Relaxed structures: CaCd2P2

Biaxial strain was applied to CaCd2P2 in the (0001) plane. Positive strain is tensile. The atoms and the rest of the lattice relaxed, so that the only stress is the imposed one.

CaCd2P2 (P-3m1), -2% biaxial strain in the (0001) plane, relaxed in PBEsol (VASP):
{"group": "P-3m1", "cell": {"a": 4.167, "c": 7.03}, "sites": [["Ca", "1a", 0, 0, 0], ["Cd", "2d", "1/3", "2/3", 0.6354], ["P", "2d", "1/3", "2/3", 0.2377]]}

CaCd2P2 (P-3m1), -2% biaxial strain in the (0001) plane, relaxed in LDA (Quantum ESPRESSO):
{"group": "P-3m1", "cell": {"a": 4.12, "c": 6.937}, "sites": [["Ca", "1a", 0, 0, 0], ["Cd", "2d", "1/3", "2/3", 0.6356], ["P", "2d", "1/3", "2/3", 0.2361]]}

CaCd2P2 (P-3m1), -1% biaxial strain in the (0001) plane, relaxed in PBEsol (VASP):
{"group": "P-3m1", "cell": {"a": 4.21, "c": 6.979}, "sites": [["Ca", "1a", 0, 0, 0], ["Cd", "2d", "1/3", "2/3", 0.6368], ["P", "2d", "1/3", "2/3", 0.238]]}

CaCd2P2 (P-3m1), -1% biaxial strain in the (0001) plane, relaxed in LDA (Quantum ESPRESSO):
{"group": "P-3m1", "cell": {"a": 4.162, "c": 6.885}, "sites": [["Ca", "1a", 0, 0, 0], ["Cd", "2d", "1/3", "2/3", 0.637], ["P", "2d", "1/3", "2/3", 0.2364]]}

CaCd2P2 (P-3m1), +1% biaxial strain in the (0001) plane, relaxed in PBEsol (VASP):
{"group": "P-3m1", "cell": {"a": 4.295, "c": 6.882}, "sites": [["Ca", "1a", 0, 0, 0], ["Cd", "2d", "1/3", "2/3", 0.6394], ["P", "2d", "1/3", "2/3", 0.2385]]}

CaCd2P2 (P-3m1), +1% biaxial strain in the (0001) plane, relaxed in LDA (Quantum ESPRESSO):
{"group": "P-3m1", "cell": {"a": 4.246, "c": 6.787}, "sites": [["Ca", "1a", 0, 0, 0], ["Cd", "2d", "1/3", "2/3", 0.6401], ["P", "2d", "1/3", "2/3", 0.237]]}

CaCd2P2 (P-3m1), +2% biaxial strain in the (0001) plane, relaxed in PBEsol (VASP):
{"group": "P-3m1", "cell": {"a": 4.337, "c": 6.835}, "sites": [["Ca", "1a", 0, 0, 0], ["Cd", "2d", "1/3", "2/3", 0.6405], ["P", "2d", "1/3", "2/3", 0.2386]]}

CaCd2P2 (P-3m1), +2% biaxial strain in the (0001) plane, relaxed in LDA (Quantum ESPRESSO):
{"group": "P-3m1", "cell": {"a": 4.288, "c": 6.739}, "sites": [["Ca", "1a", 0, 0, 0], ["Cd", "2d", "1/3", "2/3", 0.6415], ["P", "2d", "1/3", "2/3", 0.2372]]}

CaCd2P2 (P-3m1), +2% biaxial strain in the (0001) plane, other dimensions held, relaxed in PBEsol (VASP):
{"group": "P-3m1", "cell": {"a": 4.337, "c": 6.93}, "sites": [["Ca", "1a", 0, 0, 0], ["Cd", "2d", "1/3", "2/3", 0.6395], ["P", "2d", "1/3", "2/3", 0.2402]]}

CaCd2P2 (P-3m1), +2% biaxial strain in the (0001) plane, other dimensions held, relaxed in LDA (Quantum ESPRESSO):
{"group": "P-3m1", "cell": {"a": 4.288, "c": 6.836}, "sites": [["Ca", "1a", 0, 0, 0], ["Cd", "2d", "1/3", "2/3", 0.6403], ["P", "2d", "1/3", "2/3", 0.2388]]}
